Relaxed structures: TaPtS2Se2

In TaPtS2Se2, every Pt atom was replaced by Ti, Sn or W. Each began in the structure of TaPtS2Se2, and the atoms and the lattice relaxed within its symmetry.

TaSnS2Se2 (C2/m), held on the lattice of TaPtS2Se2, relaxed in PBE+D3(BJ) (VASP):
{"group": "C2/m", "cell": {"a": 12.636, "b": 3.546, "c": 6.07, "beta": 117.38}, "sites": [["S", "4i", 0.1293, 0.5, 0.9726], ["Se", "4i", 0.1479, 0, 0.4614], ["Sn", "2d", 0, 0.5, 0.5], ["Ta", "2a", 0, 0, 0]]}
